Relaxed structures: ScGe2SbTe5

In ScGe2SbTe5, one Te atom in 20 (next to 3 Ge and 3 Sb) was replaced by Cl or As. All runs used one cell of 36 atoms, in which the atoms and the lattice relaxed.

Cl substituting for Te (next to 3 Ge and 3 Sb) in ScGe2SbTe5 (P3m1), 1 in 20, spin-polarized, relaxed in rev-vdW-DF2 (VASP):
{"group": "P3m1", "cell": {"a": 8.374, "c": 17.215}, "sites": [["Cl", "1a", 0, 0, 0.1702], ["Ge", "1a", 0, 0, 0.9013], ["Ge", "1c", "2/3", "1/3", 0.109], ["Ge", "3d", 0.1724, 0.3448, 0.0998], ["Ge", "3d", 0.5041, 0.0082, 0.8975], ["Sb", "1b", "1/3", "2/3", 0.3277], ["Sb", "3d", 0.3074, 0.1537, 0.3255], ["Sc", "1b", "1/3", "2/3", 0.6838], ["Sc", "3d", 0.3311, 0.1655, 0.6829], ["Te", "1a", 0, 0, 0.5911], ["Te", "1b", "1/3", "2/3", 0.995], ["Te", "1c", "2/3", "1/3", 0.411], ["Te", "1c", "2/3", "1/3", 0.7884], ["Te", "3d", 0.0012, 0.5006, 0.1984], ["Te", "3d", 0.1664, 0.3328, 0.7877], ["Te", "3d", 0.1684, 0.3368, 0.4296], ["Te", "3d", 0.3349, 0.1674, 0.993], ["Te", "3d", 0.5007, 0.0013, 0.593]]}

As substituting for Te (next to 3 Ge and 3 Sb) in ScGe2SbTe5 (P3m1), 1 in 20, relaxed in rev-vdW-DF2 (VASP):
{"group": "P3m1", "cell": {"a": 8.37, "c": 17.051}, "sites": [["As", "1a", 0, 0, 0.1989], ["Ge", "1a", 0, 0, 0.8968], ["Ge", "1c", "2/3", "1/3", 0.1044], ["Ge", "3d", 0.0104, 0.5052, 0.9016], ["Ge", "3d", 0.151, 0.3021, 0.1132], ["Sb", "1b", "1/3", "2/3", 0.3272], ["Sb", "3d", 0.3266, 0.1633, 0.3202], ["Sc", "1b", "1/3", "2/3", 0.6797], ["Sc", "3d", 0.3367, 0.1683, 0.6811], ["Te", "1a", 0, 0, 0.5903], ["Te", "1b", "1/3", "2/3", 0.996], ["Te", "1c", "2/3", "1/3", 0.4183], ["Te", "1c", "2/3", "1/3", 0.7832], ["Te", "3d", 0.0001, 0.5001, 0.5876], ["Te", "3d", 0.0007, 0.5004, 0.1967], ["Te", "3d", 0.1651, 0.3302, 0.4252], ["Te", "3d", 0.167, 0.3341, 0.7836], ["Te", "3d", 0.3317, 0.1658, 0.9925]]}
